Crystal record: YHSe2 (Pmn21)

The starting structure is a calculated one from the Alexandria database (agm003079314).

Structure relaxed by HSE06+D3 in the program VASP. Relaxed separately: r2SCAN+D3(BJ) (our DFT code), the machine-learned potential MACE-MPA-0+D3(BJ) and r2SCAN+rVV10 (VASP).

Computing times, on virtual CPUs of a shared AMD EPYC server
Method | k-points | One run
HSE06+D3 (VASP) | 3×2×3 | not given
r2SCAN+D3(BJ) (our DFT code) | 6×3×5 | 46 s on 1 CPU
r2SCAN+rVV10 (VASP) | 6×3×5 | not given
DD-r2SCANH (VASP) | 4×2×3 | not given
MACE-MPA-0+D3(BJ) | n/a | under 1 s on 1 CPU
One run is the wall time to compute the 8-atom cell from scratch, at fixed geometry with those k-points, plus any analysis of its bands, orbitals and charges, which differs between methods. One run of DD-r2SCANH (VASP) leaves out the run for its permittivity. Semilocal runs correct the energies, forces and stresses of HSE06+D3 (VASP) for a coarse k-mesh, and a single run's time leaves them out.

HSE06+D3 (VASP): In tests on layered crystals, this functional mostly had a layer's own lattice within 1%, but put the layers 2 to 3% too far apart. The HSE06+D3 k-mesh is coarse, which can put its gap about 0.1 eV off.

Orthorhombic, Pmn21 (No. 31), with a = 4.155 Å, b = 8.489 Å, c = 5.617 Å
H 2a (0, 0.597, 0.717)
Se 2a (0, 0.104, 0.496), 2a (0, 0.634, 0.461)
Y 2a (0, 0.133, 0.997)

Y has 6 Se at 2.81 to 2.89 Å.

Band gap (eV): HSE06+D3 gives 2.57, r2SCAN+D3(BJ) gives 1.98, r2SCAN+rVV10 gives 1.95
Formation energy (eV/atom): r2SCAN+D3(BJ) gives −1.376, MACE-MPA-0+D3(BJ) gives −1.219, r2SCAN+rVV10 gives −1.368
Volume per atom (Å³): HSE06+D3 gives 24.77, r2SCAN+D3(BJ) gives 24.11, MACE-MPA-0+D3(BJ) gives 23.61, r2SCAN+rVV10 gives 24.16
Harmonic-mean electron mass (m_e): r2SCAN+D3(BJ) gives 0.965
Harmonic-mean hole mass (m_e): r2SCAN+D3(BJ) gives 0.54

In HSE06+D3 the gap is indirect; the valence edge is mainly Se p. Local-orbital LDA in the program CP2K disagrees on the band gap, giving 1.25 eV. The hybrid DD-r2SCANH in the program VASP disagrees on the band gap, giving 3.24 eV.

At 0 K, HSE06+D3 finds no imaginary vibration at the zone centre, though MACE-MPA-0+D3(BJ) finds it unstable, with imaginary vibration at the zone centre (down to 112i cm⁻¹).